Relaxed structures: CaGeTe2

In CaGeTe2, one Ge atom in 8 was replaced by B, Al or Ga. All runs used one cell of 32 atoms, in which the atoms and the lattice relaxed.

CaGeTe2 (Pm), relaxed in r2SCAN:
{"group": "Pm", "cell": {"a": 4.53, "b": 4.347, "c": 6.352, "beta": 92.22}, "sites": [["Ca", "1a", 0.0003, 0, 0.9993], ["Ge", "1b", 0.5759, 0.5, 0.4518], ["Te", "1a", 0.9801, 0, 0.495], ["Te", "1b", 0.5046, 0.5, 0.0137]]}

B substituting for Ge in CaGeTe2 (Pm), 1 in 8, spin-polarized, relaxed in r2SCAN:
32
Lattice="-0.2702 8.6225 6.3371 -0.2702 -8.6225 6.3371 8.8187 0 6.2666" pbc="T T T"
Ca 4.243 0.018 6.306
Ca 8.804 0.002 6.299
Ca 4.243 4.294 6.306
Te 2.004 -2.171 6.379
Te 6.54 -2.14 6.37
Te 6.549 2.156 6.375
Te 2.004 6.482 6.379
Te 1.986 2.156 6.451
Te 2.042 -6.467 6.648
B 2.856 -6.467 8.764
Ge 2.163 -2.238 9.144
Ge 2.163 6.549 9.144
Ge 6.753 -2.139 9.168
Ge 2.207 2.156 9.203
Ge 6.746 2.156 9.155
Te 3.934 -8.364 9.413
Te 3.934 -4.57 9.413
Te 8.643 -4.296 9.434
Te 4.017 -0.069 9.441
Te 8.555 -0.02 9.429
Te 8.555 4.331 9.429
Te 4.017 4.38 9.441
Ca 8.534 -4.314 12.636
Ca 4.016 0.005 12.617
Ca 8.536 -0.01 12.622
Ca 4.016 4.307 12.617
Ca 8.536 4.321 12.622
Te 6.27 -2.171 12.707
Te 6.299 2.156 12.712
Ge 6.483 -2.172 15.505
Ge 6.548 2.156 15.492
Te 8.373 -0.016 15.771

B substituting for Ge in CaGeTe2 (Pm), 1 in 8, spin-polarized, relaxed in PBEsol:
32
Lattice="-0.2434 8.5549 6.2098 -0.2434 -8.5549 6.2098 8.5973 0 6.1686" pbc="T T T"
Te -0.083 -4.259 3.118
Te 1.956 -2.149 6.213
Te 6.358 -2.128 6.207
Ca 4.137 0.019 6.208
Ca 8.562 -0.016 6.208
Te 6.381 2.139 6.216
Ca 4.137 4.258 6.208
Te 1.956 6.427 6.213
Te 1.937 2.139 6.305
Te 1.973 -6.416 6.542
B 2.986 -6.416 8.519
Ge 2.051 -2.176 9.002
Ge 6.561 -2.112 9.038
Ge 6.514 2.139 9.022
Ge 2.051 6.454 9.002
Ge 2.14 2.139 9.061
Te 3.908 -8.307 9.249
Te 3.908 -4.526 9.249
Te 3.999 -0.062 9.276
Te -0.327 -0.018 9.328
Te 8.378 -0.027 9.278
Te 3.999 4.339 9.276
Te 8.378 4.305 9.278
Ca 8.318 -4.261 12.418
Te 6.115 -2.15 12.417
Ca 3.934 0.009 12.379
Ca 8.332 -0.011 12.402
Te 6.153 2.139 12.431
Ca 3.934 4.268 12.379
Ca 8.332 4.289 12.402
Ge 6.318 -2.165 15.248
Ge 6.385 2.139 15.229

Al substituting for Ge in CaGeTe2 (Pm), 1 in 8, spin-polarized, relaxed in r2SCAN:
32
Lattice="-0.2291 8.6879 6.3516 -0.2291 -8.6879 6.3516 8.8256 0 6.3387" pbc="T T T"
Te 4.264 0.027 3.155
Ca 4.3 -4.337 6.342
Ca -0.228 0.003 6.349
Ca -0.228 4.341 6.349
Te 2.036 -6.516 6.423
Te 2.047 -2.171 6.438
Te 6.579 -2.169 6.443
Ca 4.296 0.003 6.354
Te 2.051 2.172 6.424
Te 6.579 2.172 6.433
Ca 4.296 4.341 6.354
Te 2.047 6.515 6.438
Al 2.356 -6.516 9.111
Ge 2.244 -2.166 9.22
Ge 6.826 -2.129 9.225
Ge 2.262 2.172 9.209
Ge 6.823 2.172 9.214
Ge 2.244 6.51 9.22
Te 4.035 -4.371 9.507
Te 8.624 -4.335 9.482
Te 4.086 -0.01 9.496
Te 8.681 0.038 9.48
Te 8.681 4.306 9.48
Te 4.086 4.354 9.496
Ca 8.592 -4.341 12.678
Ca 4.071 -0.007 12.694
Te 6.35 -2.175 12.794
Te 6.345 2.172 12.784
Ge 6.597 -2.215 15.576
Ge 6.572 2.172 15.567
Te 8.394 -0.009 15.833
Ca 8.363 -0.003 19.03

Al substituting for Ge in CaGeTe2 (Pm), 1 in 8, spin-polarized, relaxed in PBEsol (doubtful):
32
Lattice="-0.1971 8.5787 6.22 -0.1971 -8.5787 6.22 8.5941 0 6.2434" pbc="T T T"
Te 4.225 0.041 3.114
Te -0.037 0.076 3.088
Te 1.993 -6.434 6.248
Ca 4.19 -4.288 6.242
Ca 4.192 0.001 6.239
Te 2.008 2.145 6.243
Ca 4.192 4.288 6.239
Te 2.005 -2.141 6.268
Te 6.402 -2.146 6.284
Te 6.403 2.145 6.278
Te 2.005 6.431 6.268
Al 2.143 -6.434 9.016
Ge 2.203 -2.126 9.073
Ge 6.603 -2.144 9.085
Ge 2.187 2.145 9.064
Ge 6.618 2.145 9.08
Ge 2.203 6.416 9.073
Te -0.234 -4.365 9.308
Te 4.028 -4.33 9.334
Te 4.071 0.002 9.33
Te 4.071 4.287 9.33
Ca 8.39 -4.288 12.455
Te 6.205 -2.143 12.504
Ca 3.993 -0.001 12.462
Ca 8.392 0.003 12.464
Te 6.202 2.145 12.495
Ca 8.392 4.286 12.464
Ge 6.406 -2.145 15.305
Ge 6.395 2.145 15.3
Te 8.276 -0.006 15.549
Te 8.276 4.295 15.549
Ca 8.193 -0.001 18.675

Ga substituting for Ge in CaGeTe2 (Pm), 1 in 8, relaxed in r2SCAN:
32
Lattice="-0.2283 8.6545 6.3623 -0.2283 -8.6545 6.3623 8.8311 0 6.3507" pbc="T T T"
Te 4.341 -0.035 3.157
Ca -0.221 -4.333 6.356
Ca 4.3 -4.323 6.355
Ca -0.225 0.005 6.359
Ca 4.299 0.003 6.356
Te 6.583 2.164 6.446
Ca -0.225 4.322 6.359
Ca 4.299 4.324 6.356
Te 2.052 -2.16 6.457
Te 6.586 -2.162 6.454
Te 2.052 2.164 6.459
Te 2.052 6.488 6.457
Ga 2.31 -6.491 9.144
Ge 6.793 -2.177 9.227
Ge 2.276 -2.148 9.24
Ge 6.805 2.164 9.229
Ge 2.276 6.475 9.24
Ge 2.25 2.164 9.257
Te 4.113 -4.292 9.52
Te 8.623 -4.319 9.5
Te 4.084 0.003 9.513
Te 8.656 0.046 9.503
Te 4.084 4.324 9.513
Te 8.656 4.281 9.503
Ca -0.449 0.006 12.719
Ca 4.072 -0.004 12.717
Te 1.821 2.164 12.721
Te 6.357 -2.165 12.816
Te 6.351 2.164 12.812
Ge 6.564 -2.151 15.59
Ge 6.573 2.164 15.594
Te 8.395 -0.008 15.863

Ga substituting for Ge in CaGeTe2 (Pm), 1 in 8, relaxed in PBEsol:
32
Lattice="-0.2014 8.5587 6.2288 -0.2014 -8.5587 6.2288 8.6183 0 6.2473" pbc="T T T"
Ca 4.199 -4.276 6.243
Ca 4.193 0.003 6.242
Ca 8.614 0.006 6.249
Ca 4.193 4.276 6.242
Te 2.004 -2.138 6.278
Te 6.417 -2.137 6.295
Te 2.003 2.14 6.286
Te 6.414 2.14 6.283
Te 2.004 6.417 6.278
Ga 2.234 -6.419 9.006
Ge 6.599 -2.155 9.09
Ge 2.212 -2.122 9.083
Ge 2.174 2.14 9.109
Ge 6.613 2.14 9.086
Ge 2.212 6.401 9.083
Te 8.495 -4.268 9.343
Te 4.115 -4.245 9.342
Te 4.066 0.004 9.338
Te 8.513 0.044 9.344
Te 8.513 4.236 9.344
Te 4.066 4.275 9.338
Te 4.115 8.524 9.342
Te 1.806 2.14 12.411
Ca 8.413 -4.286 12.477
Te 6.216 -2.143 12.524
Ca 3.997 -0.004 12.471
Ca 8.408 0.003 12.479
Te 6.212 2.14 12.517
Ca 8.408 4.276 12.479
Ge 6.397 -2.125 15.319
Ge 6.418 2.14 15.32
Te 8.294 -0.011 15.572
